Crystal record: La2YLuO4Te2 (Amm2)

This crystal was modelled from LaYO2Te (I4mm) by replacing 50% of the Y by Lu in an ordered pattern.

HSE06: hybrid DFT (our DFT code), gave the structure
r2SCAN: meta-GGA DFT (our DFT code), relaxed for itself
SevenNet-l3i5: machine-learned potential, relaxed for itself
r2SCAN+rVV10: meta-GGA DFT (our DFT code), relaxed for itself

Computing times, on virtual CPUs of a shared AMD EPYC server
Method | k-points | One run
HSE06 (our DFT code) | 5×5×5 | 3.4 min on 4 CPUs
r2SCAN (our DFT code) | 5×5×5 | 2.1 min on 1 CPU
r2SCAN+rVV10 (our DFT code) | 5×5×5 | 59 s on 1 CPU
TM (VASP) | 5×5×5 | not given
B3PW91 (VASP) | 3×3×3 | not given
SevenNet-l3i5 | n/a | under 1 s on 1 CPU
One run is the wall time to compute the 10-atom cell from scratch, at fixed geometry with those k-points, plus any analysis of its bands, orbitals and charges, which differs between methods. Semilocal runs correct the energies, forces and stresses of B3PW91 (VASP) for a coarse k-mesh, and a single run's time leaves them out.

Spin-orbit coupling is left out of the properties listed below, though the crystal holds Te.

The crystal is orthorhombic, Amm2 (No. 38), with a = 5.652 Å, b = 5.652 Å, c = 12.800 Å. Its sites are O 8f (0.249, 0.251, 0.0978); Lu 2a (0, 0, 0.6741); Y 2b (1/2, 0, 0.1777); Te 2b (1/2, 0, 0.8367), 2a (0, 0, 0.3362); La 2a (0, 0, 0.9990), 2b (1/2, 0, 0.4997). La has 4 O at 2.36 and 4 Te at 3.51 to 3.52 Å; Lu has 4 O at 2.21 and 4 Te at 3.51 Å.

Property | HSE06 | r2SCAN | SevenNet-l3i5 | r2SCAN+rVV10
Band gap (eV) | 2.16 | 1.93 | n/a | 1.93
Formation energy (eV/atom) | −3.121 | −3.232 | −2.967 | −3.276
Volume per atom (Å³) | 20.45 | 20.53 | 20.77 | 20.23
Bulk modulus (GPa) | 79 | 79 | 63 | n/a
Harmonic-mean electron mass (m_e) | n/a | 3.664 | n/a | 3.769
Harmonic-mean hole mass (m_e) | n/a | 0.52 | n/a | 0.50
Shear modulus (GPa) | 29 | 29 | 16 | n/a
Debye temperature from elasticity (K) | 249 | 248 | 189 | n/a

In HSE06 the gap is indirect.

At 0 K, PBEsol in our DFT code finds no imaginary vibration at the zone centre.